Crystal record: LaIrPt (P-6m2)

This crystal was modelled from LaIrNi (P-6m2) by replacing Ni by Pt.

How was it computed?
We optimised the atoms and lattice with plane-wave r2SCAN in our DFT code, keeping the symmetry. For comparison we relaxed it with PBEsol (our DFT code).

Computing times, on virtual CPUs of a shared AMD EPYC server
Method | k-points | One run
r2SCAN (our DFT code) | 10×10×9 | 24 s on 1 CPU
PBEsol (our DFT code) | 10×10×9 | 20 s on 1 CPU
rSCAN (Quantum ESPRESSO) | 10×10×9 | not given
HSE06 (our DFT code) | 8×8×7 | 48 s on 2 CPUs
One run is the wall time to compute the 3-atom cell from scratch, at fixed geometry with those k-points, plus any analysis of its bands, orbitals and charges, which differs between methods.

The plasma energy is the unscreened one, from the bands' slopes on the Fermi surface, which was sampled on a fine grid of its own, and not on the k-mesh. It is not the plasmon's energy, which is shifted by transitions between bands. Among metals that have been measured, Drude fits to optical data mostly come within 10% of such values for simple and noble metals. They are up to about 40% lower for transition metals and their compounds, and lower still for strongly correlated ones. The mean over directions is a root mean square. Spin-orbit coupling can matter with Ir and Pt: in tests on metals with 5d elements, it lowered the plasma energy by 5% typically and 17% at most. The product ρλ of resistivity and mean free path follows from the Fermi surface alone, which was sampled on a fine grid of its own, and not on the k-mesh. It assumes one mean free path λ for all electrons, and gives neither ρ nor λ by itself. The smaller it is, the less resistivity a thin film's or wire's surfaces add. As a guide to real films it is rough: among metals that have been measured, fits to resistivity against thickness match it for some, and are larger for most, at times tenfold. The mean over directions is a harmonic one. Spin-orbit coupling can matter with Ir and Pt: in tests on W and Pt, it raised ρλ by 10 to 25%.

Where are the atoms?
The crystal is hexagonal, P-6m2 (No. 187), with a = 4.369 Å, c = 4.092 Å. Its sites are Pt 1d (1/3, 2/3, 1/2); La 1a (0, 0, 0); Ir 1f (2/3, 1/3, 1/2).

What does the calculation predict?
Method | Formation energy (eV/atom) | Volume per atom (Å³) | Drude plasma energy (mean over directions), in eV | Resistivity times mean free path, ρλ (mean over directions), in 10⁻¹⁶ Ω m²
r2SCAN | −0.896 | 22.55 | 1.51 | 73.8
PBEsol | −0.705 | 21.88 | 1.67 | 62.6

It has no band gap in r2SCAN, and the states at the Fermi level are mainly Ir d and Pt d. It has none in HSE06 either. GAM in the program VASP disagrees on the formation energy, giving −0.444 eV/atom. BLYP in the program VASP disagrees on the volume per atom, giving 24.15 Å³.

What is known of its stability?
At 0 K, r2SCAN finds no imaginary vibration in a supercell of 144 atoms.